Relaxed structures: BaAg2AlSe4

One point defect at a time was put into BaAg2AlSe4: Al vacancy; Ag-on-Al antisite. The perfect cell has 32 atoms. Its lattice was held, and the atoms relaxed.

BaAg2AlSe4 (I222), relaxed in r2SCAN+D3(BJ)-ATM:
{"group": "I222", "cell": {"a": 7.032, "b": 7.177, "c": 8.092}, "sites": [["Ag", "4i", 0, 0, 0.3075], ["Al", "2d", 0, 0.5, 0], ["Ba", "2b", 0, 0.5, 0.5], ["Se", "8k", 0.1964, 0.3018, 0.1637]]}

A neutral Al vacancy in BaAg2AlSe4 (I222), 32-atom cell, relaxed in r2SCAN:
{"group": "F222", "cell": {"a": 14.093, "b": 14.434, "c": 16.346}, "sites": [["Ag", "16k", 0.018, 0.2481, 0.1572], ["Ag", "16k", 0.2492, 0.0092, 0.8785], ["Al", "4a", 0, 0, 0], ["Al", "4b", 0, 0, 0.5], ["Al", "4d", 0.25, 0.25, 0.75], ["Ba", "8g", 0, 0, 0.255], ["Ba", "8h", 0.25, 0.25, 0.0018], ["Se", "16k", 0.0905, 0.1023, 0.9153], ["Se", "16k", 0.1012, 0.0974, 0.4194], ["Se", "16k", 0.148, 0.1571, 0.6673], ["Se", "16k", 0.1855, 0.141, 0.1991]]}

A neutral Al vacancy in BaAg2AlSe4 (I222), 32-atom cell, relaxed in PBEsol:
{"group": "F222", "cell": {"a": 13.927, "b": 14.228, "c": 16.052}, "sites": [["Ag", "16k", 0.0199, 0.2458, 0.1583], ["Ag", "16k", 0.2483, 0.0093, 0.8747], ["Al", "4a", 0, 0, 0], ["Al", "4b", 0, 0, 0.5], ["Al", "4d", 0.25, 0.25, 0.75], ["Ba", "8g", 0, 0, 0.2539], ["Ba", "8h", 0.25, 0.25, 0.004], ["Se", "16k", 0.0914, 0.1049, 0.9138], ["Se", "16k", 0.1026, 0.0983, 0.4166], ["Se", "16k", 0.1461, 0.1568, 0.6648], ["Se", "16k", 0.183, 0.1439, 0.1964]]}

A neutral Al vacancy in BaAg2AlSe4 (I222), 32-atom cell, relaxed in r2SCAN+D3(BJ)-ATM:
{"group": "F222", "cell": {"a": 14.064, "b": 14.354, "c": 16.184}, "sites": [["Ag", "16k", 0.0183, 0.2474, 0.1567], ["Ag", "16k", 0.2491, 0.0091, 0.8788], ["Al", "4a", 0, 0, 0], ["Al", "4b", 0, 0, 0.5], ["Al", "4d", 0.25, 0.25, 0.75], ["Ba", "8g", 0, 0, 0.2546], ["Ba", "8h", 0.25, 0.25, 0.0029], ["Se", "16k", 0.0909, 0.1031, 0.9154], ["Se", "16k", 0.1012, 0.098, 0.4191], ["Se", "16k", 0.1477, 0.1568, 0.6668], ["Se", "16k", 0.1849, 0.1416, 0.1985]]}

A neutral Ag-on-Al antisite in BaAg2AlSe4 (I222), 32-atom cell, relaxed in r2SCAN:
{"group": "F222", "cell": {"a": 14.093, "b": 14.434, "c": 16.346}, "sites": [["Ag", "4c", 0.25, 0.25, 0.25], ["Ag", "16k", 0.0008, 0.2485, 0.1233], ["Ag", "16k", 0.2495, 0.003, 0.6163], ["Al", "4a", 0, 0, 0], ["Al", "4b", 0, 0, 0.5], ["Al", "4d", 0.25, 0.25, 0.75], ["Ba", "8g", 0, 0, 0.2508], ["Ba", "8h", 0.25, 0.25, 0.0007], ["Se", "16k", 0.0958, 0.0973, 0.9138], ["Se", "16k", 0.0984, 0.098, 0.4178], ["Se", "16k", 0.1493, 0.1449, 0.1555], ["Se", "16k", 0.1514, 0.1531, 0.6669]]}

A neutral Ag-on-Al antisite in BaAg2AlSe4 (I222), 32-atom cell, relaxed in PBEsol:
{"group": "F222", "cell": {"a": 13.927, "b": 14.228, "c": 16.052}, "sites": [["Ag", "4c", 0.25, 0.25, 0.25], ["Ag", "16k", 0.0016, 0.2472, 0.1403], ["Ag", "16k", 0.2488, 0.0031, 0.5979], ["Al", "4a", 0, 0, 0], ["Al", "4b", 0, 0, 0.5], ["Al", "4d", 0.25, 0.25, 0.75], ["Ba", "8g", 0, 0, 0.2508], ["Ba", "8h", 0.25, 0.25, 0.0021], ["Se", "16k", 0.0975, 0.0997, 0.9141], ["Se", "16k", 0.0991, 0.1001, 0.4167], ["Se", "16k", 0.1493, 0.1418, 0.1581], ["Se", "16k", 0.1499, 0.1512, 0.6657]]}

A neutral Ag-on-Al antisite in BaAg2AlSe4 (I222), 32-atom cell, relaxed in r2SCAN+D3(BJ)-ATM:
{"group": "F222", "cell": {"a": 14.064, "b": 14.354, "c": 16.184}, "sites": [["Ag", "4c", 0.25, 0.25, 0.25], ["Ag", "16k", 0.0006, 0.2487, 0.1232], ["Ag", "16k", 0.2495, 0.0028, 0.6159], ["Al", "4a", 0, 0, 0], ["Al", "4b", 0, 0, 0.5], ["Al", "4d", 0.25, 0.25, 0.75], ["Ba", "8g", 0, 0, 0.251], ["Ba", "8h", 0.25, 0.25, 0.001], ["Se", "16k", 0.0962, 0.0976, 0.9136], ["Se", "16k", 0.0987, 0.0984, 0.4177], ["Se", "16k", 0.1485, 0.1445, 0.1559], ["Se", "16k", 0.1512, 0.1526, 0.6667]]}
